Relaxed structures: MnPBr

In MnPBr, the spins of the Mn atoms were started parallel, alternating in sign from one plane of Mn to the next, or absent. Indices refer to the conventional cell of the ordered crystal (Pca21). The atoms, the lattice and the sizes of the moments relaxed in each state.

MnPBr (Pca21), spins ferromagnetic, relaxed in PBE (GPAW):
{"group": "Pca2_1", "cell": {"a": 5.845, "b": 6.074, "c": 5.781}, "sites": [["Br", "4a", 0.1295, 0.8843, 0.632], ["Mn", "4a", 0.0259, 0.2868, 0.5104], ["P", "4a", 0.146, 0.4131, 0.8576]]}

MnPBr (Pca21), spins ferromagnetic, relaxed in LDA (CP2K) (doubtful):
{"group": "Pca2_1", "cell": {"a": 5.893, "b": 6.152, "c": 5.92}, "sites": [["Br", "4a", 0.132, 0.8876, 0.6356], ["Mn", "4a", 0.0135, 0.2933, 0.5098], ["P", "4a", 0.1498, 0.4029, 0.8546]]}

MnPBr (started in Pca21), spins alternating (001) planes, relaxed in PBE (GPAW):
{"group": "Pc", "cell": {"a": 5.896, "b": 6.176, "c": 5.835, "beta": 90.02}, "sites": [["Br", "2a", 0.3634, 0.1113, 0.8666], ["Br", "2a", 0.8634, 0.1112, 0.6338], ["Mn", "2a", 0.4878, 0.2884, 0.479], ["Mn", "2a", 0.988, 0.2883, 0.0209], ["P", "2a", 0.1485, 0.4192, 0.3468], ["P", "2a", 0.6489, 0.419, 0.1529]]}

MnPBr (started in Pca21), spins alternating (001) planes, relaxed in LDA (CP2K):
{"group": "Pc", "cell": {"a": 5.759, "b": 6.004, "c": 5.708, "beta": 90.01}, "sites": [["Br", "2a", 0.3659, 0.1115, 0.6315], ["Br", "2a", 0.8658, 0.1114, 0.8685], ["Mn", "2a", 0.4876, 0.2859, 0.019], ["Mn", "2a", 0.9877, 0.2858, 0.4809], ["P", "2a", 0.1463, 0.4158, 0.1522], ["P", "2a", 0.6467, 0.4157, 0.348]]}

MnPBr (Pca21), no spin, relaxed in PBE (GPAW):
{"group": "Pca2_1", "cell": {"a": 5.82, "b": 6.064, "c": 5.706}, "sites": [["Br", "4a", 0.1394, 0.8844, 0.6322], ["Mn", "4a", 0.0487, 0.2797, 0.5056], ["P", "4a", 0.1273, 0.42, 0.8621]]}

MnPBr (Pca21), no spin, relaxed in LDA (CP2K):
{"group": "Pca2_1", "cell": {"a": 5.684, "b": 5.905, "c": 5.604}, "sites": [["Br", "4a", 0.139, 0.8848, 0.6317], ["Mn", "4a", 0.0418, 0.2782, 0.5066], ["P", "4a", 0.1309, 0.4165, 0.8617]]}
